Relaxed structures: MgTaRh2

In MgTaRh2, every Rh atom was replaced by Ni, Ir or Pt. Each began in the structure of MgTaRh2, and the atoms and the lattice relaxed within its symmetry.

MgTaRh2 (P4/mmm), relaxed in r2SCAN (VASP):
{"group": "P4/mmm", "cell": {"a": 3.083, "c": 6.566}, "sites": [["Mg", "1a", 0, 0, 0], ["Rh", "2h", 0.5, 0.5, 0.2602], ["Ta", "1b", 0, 0, 0.5]]}

MgTaRh2 (P4/mmm), relaxed in PBEsol (VASP):
{"group": "P4/mmm", "cell": {"a": 3.023, "c": 6.716}, "sites": [["Mg", "1a", 0, 0, 0], ["Rh", "2h", 0.5, 0.5, 0.2587], ["Ta", "1b", 0, 0, 0.5]]}

MgTaRh2 (P4/mmm), relaxed in LDA (Quantum ESPRESSO):
{"group": "P4/mmm", "cell": {"a": 2.983, "c": 6.68}, "sites": [["Mg", "1a", 0, 0, 0], ["Rh", "2h", 0.5, 0.5, 0.2546], ["Ta", "1b", 0, 0, 0.5]]}

MgTaRh2 (P4/mmm), relaxed in OFR2 (VASP):
{"group": "P4/mmm", "cell": {"a": 3.032, "c": 6.682}, "sites": [["Mg", "1a", 0, 0, 0], ["Rh", "2h", 0.5, 0.5, 0.2583], ["Ta", "1b", 0, 0, 0.5]]}

MgTaRh2 (P4/mmm), relaxed in TPSS (VASP):
{"group": "P4/mmm", "cell": {"a": 3.044, "c": 6.749}, "sites": [["Mg", "1a", 0, 0, 0], ["Rh", "2h", 0.5, 0.5, 0.2583], ["Ta", "1b", 0, 0, 0.5]]}

MgTaNi2 (P4/mmm), relaxed in LDA (Quantum ESPRESSO):
{"group": "P4/mmm", "cell": {"a": 3.047, "c": 6.098}, "sites": [["Mg", "1a", 0, 0, 0], ["Ni", "2h", 0.5, 0.5, 0.2862], ["Ta", "1b", 0, 0, 0.5]]}

MgTaNi2 (P4/mmm), relaxed in OFR2 (VASP):
{"group": "P4/mmm", "cell": {"a": 3.075, "c": 6.168}, "sites": [["Mg", "1a", 0, 0, 0], ["Ni", "2h", 0.5, 0.5, 0.2865], ["Ta", "1b", 0, 0, 0.5]]}

MgTaNi2 (P4/mmm), relaxed in TPSS (VASP):
{"group": "P4/mmm", "cell": {"a": 3.091, "c": 6.203}, "sites": [["Mg", "1a", 0, 0, 0], ["Ni", "2h", 0.5, 0.5, 0.2863], ["Ta", "1b", 0, 0, 0.5]]}

MgTaIr2 (P4/mmm), relaxed in PBEsol (VASP):
{"group": "P4/mmm", "cell": {"a": 2.984, "c": 6.932}, "sites": [["Ir", "2h", 0.5, 0.5, 0.2553], ["Mg", "1a", 0, 0, 0], ["Ta", "1b", 0, 0, 0.5]]}

MgTaIr2 (P4/mmm), relaxed in LDA (Quantum ESPRESSO):
{"group": "P4/mmm", "cell": {"a": 2.957, "c": 6.864}, "sites": [["Ir", "2h", 0.5, 0.5, 0.253], ["Mg", "1a", 0, 0, 0], ["Ta", "1b", 0, 0, 0.5]]}

MgTaIr2 (P4/mmm), relaxed in OFR2 (VASP):
{"group": "P4/mmm", "cell": {"a": 2.989, "c": 6.902}, "sites": [["Ir", "2h", 0.5, 0.5, 0.2544], ["Mg", "1a", 0, 0, 0], ["Ta", "1b", 0, 0, 0.5]]}

MgTaIr2 (P4/mmm), relaxed in TPSS (VASP):
{"group": "P4/mmm", "cell": {"a": 3.003, "c": 6.961}, "sites": [["Ir", "2h", 0.5, 0.5, 0.2548], ["Mg", "1a", 0, 0, 0], ["Ta", "1b", 0, 0, 0.5]]}

MgTaPt2 (P4/mmm), relaxed in r2SCAN (VASP):
{"group": "P4/mmm", "cell": {"a": 2.88, "c": 7.622}, "sites": [["Mg", "1a", 0, 0, 0], ["Pt", "2h", 0.5, 0.5, 0.2457], ["Ta", "1b", 0, 0, 0.5]]}

MgTaPt2 (P4/mmm), relaxed in LDA (Quantum ESPRESSO):
{"group": "P4/mmm", "cell": {"a": 2.838, "c": 7.564}, "sites": [["Mg", "1a", 0, 0, 0], ["Pt", "2h", 0.5, 0.5, 0.2469], ["Ta", "1b", 0, 0, 0.5]]}

MgTaPt2 (P4/mmm), relaxed in HSE06 (VASP):
{"group": "P4/mmm", "cell": {"a": 2.863, "c": 7.686}, "sites": [["Mg", "1a", 0, 0, 0], ["Pt", "2h", 0.5, 0.5, 0.2484], ["Ta", "1b", 0, 0, 0.5]]}

MgTaNi2 (P4/mmm), held on the lattice of MgTaRh2, relaxed in r2SCAN (VASP):
{"group": "P4/mmm", "cell": {"a": 3.083, "c": 6.571}, "sites": [["Mg", "1a", 0, 0, 0], ["Ni", "2h", 0.5, 0.5, 0.2948], ["Ta", "1b", 0, 0, 0.5]]}

MgTaNi2 (P4/mmm), held on the lattice of MgTaRh2, relaxed in PBEsol (VASP):
{"group": "P4/mmm", "cell": {"a": 3.023, "c": 6.716}, "sites": [["Mg", "1a", 0, 0, 0], ["Ni", "2h", 0.5, 0.5, 0.2897], ["Ta", "1b", 0, 0, 0.5]]}

MgTaNi2 (P4/mmm), held on the lattice of MgTaRh2, relaxed in LDA (Quantum ESPRESSO):
{"group": "P4/mmm", "cell": {"a": 2.983, "c": 6.679}, "sites": [["Mg", "1a", 0, 0, 0], ["Ni", "2h", 0.5, 0.5, 0.2866], ["Ta", "1b", 0, 0, 0.5]]}

MgTaNi2 (P4/mmm), held on the lattice of MgTaRh2, relaxed in OFR2 (VASP):
{"group": "P4/mmm", "cell": {"a": 3.031, "c": 6.683}, "sites": [["Mg", "1a", 0, 0, 0], ["Ni", "2h", 0.5, 0.5, 0.2911], ["Ta", "1b", 0, 0, 0.5]]}

MgTaNi2 (P4/mmm), held on the lattice of MgTaRh2, relaxed in TPSS (VASP):
{"group": "P4/mmm", "cell": {"a": 3.043, "c": 6.752}, "sites": [["Mg", "1a", 0, 0, 0], ["Ni", "2h", 0.5, 0.5, 0.2894], ["Ta", "1b", 0, 0, 0.5]]}
